Monoclinic VNiGe from first principles

The starting structure is a calculated one from the Alexandria database (agm002029893).

How was it computed?
We optimised the atoms and lattice with plane-wave r2SCAN in our DFT code, keeping the symmetry. We then ran the hybrid HSE06 (our DFT code) on the result. For comparison we relaxed it with PBEsol (our DFT code) and the machine-learned potential PET-OMat-S.

Computing times, on virtual CPUs of a shared AMD EPYC server
Method | k-points | One run
r2SCAN (our DFT code) | 13×9×5 | 63 s on 1 CPU
r2SCAN (VASP) | 13×9×5 | not given
PBEsol (our DFT code) | 13×9×5 | 56 s on 1 CPU
r2SCAN+rVV10 (our DFT code) | 13×9×5 | 47 s on 1 CPU
HSE06 (our DFT code) | 12×9×5 | 77 s on 6 CPUs
PET-OMat-S | n/a | under 1 s on 1 CPU
One run is the wall time to compute the 6-atom cell from scratch, at fixed geometry with those k-points, plus any analysis of its bands, orbitals and charges, which differs between methods.

The properties listed below are for a state with no moment on Ni. HSE06 tends to make a metal's bands too wide and its moments too large, so a GGA is often nearer to measurement. The density of states is a broadened average over interpolated bands, and can be 20% or more from the value at the Fermi level itself.

Where are the atoms?
The crystal is monoclinic (P21/m). Its primitive cell in JSON:
{"lattice_angstrom": [[2.7618, 0.0, -0.0039], [0.0, 4.0445, 0.0], [-0.6982, 0.0, 6.74]], "species": ["V", "V", "Ni", "Ni", "Ge", "Ge"], "fractional": [[0.1496, 0.25, 0.1007], [0.8504, 0.75, 0.8993], [0.7372, 0.25, 0.4383], [0.2628, 0.75, 0.5617], [0.3292, 0.25, 0.745], [0.6708, 0.75, 0.255]]}

What does the calculation predict?
Property | r2SCAN | HSE06 | PBEsol | PET-OMat-S
Formation energy (eV/atom) | −0.293 | n/a | −0.353 | −0.285
Volume per atom (Å³) | 12.55 | n/a | 12.38 | 12.79
Bulk modulus (GPa) | n/a | n/a | 192 | 167
Density of states at E_F (states/eV per atom) | 0.56 | 0.39 | 0.59 | n/a
Shear modulus (GPa) | n/a | n/a | 82 | 67
Debye temperature from elasticity (K) | n/a | n/a | 458 | 415

It has no band gap in r2SCAN, and the states at the Fermi level are mainly Ni d and V d. It has none in HSE06 either.

What is known of its stability?
At 0 K, PBEsol finds no imaginary vibration at the zone centre.